Orthorhombic Sc2AuS from first principles

Sc2AuS was modelled from Sc2CuS (Cmcm) by replacing Cu by Au.

r2SCAN: meta-GGA DFT (VASP), gave the structure
PBEsol: plane-wave DFT (VASP), relaxed for itself
PET-OMat-S: machine-learned potential, relaxed for itself

Computing times, on virtual CPUs of a shared Intel Xeon server
Method | k-points | One run
r2SCAN (VASP) | 11×11×11 | not given
r2SCAN (GPAW) | 11×11×11 | 48 min on 8 CPUs
PBEsol (VASP) | 11×11×11 | not given
SCAN+rVV10 (VASP) | 11×11×11 | not given
PET-OMat-S | n/a | under 1 s on 1 CPU
One run is the wall time to compute the 8-atom cell from scratch, at fixed geometry with those k-points, plus any analysis of its bands, orbitals and charges, which differs between methods.

A machine-learned potential finds that this structure, once disturbed, distorts and gains at least 8 meV per atom. The formation energy's elemental references include the S8 molecule. The density of states is a broadened average over interpolated bands, and can be 20% or more from the value at the Fermi level itself.

The crystal is orthorhombic (Cmcm). Its primitive cell in POSCAR format:
Sc2AuS
1.0
3.7023 0 0
0 0 3.9222
1.8511 -10.6168 0
S Sc Au
2 4 2
Direct
0.1928 0.75 0.6144
0.8072 0.25 0.3856
0.0714 0.75 0.8571
0.9286 0.25 0.1429
0.3149 0.75 0.3702
0.6851 0.25 0.6298
0.4516 0.75 0.0969
0.5484 0.25 0.9031

At 0 K, PET-OMat-S finds it unstable, with imaginary vibration in a supercell of 32 atoms (down to 60i cm⁻¹).

Property | r2SCAN | PBEsol | PET-OMat-S
Formation energy (eV/atom) | −1.483 | −1.381 | −1.319
Volume per atom (Å³) | 19.27 | 18.63 | 19.39
Bulk modulus (GPa) | n/a | n/a | 95
Density of states at E_F (states/eV per atom) | 0.49 | 0.54 | n/a

It has no band gap in r2SCAN, and the states at the Fermi level are mainly Sc d.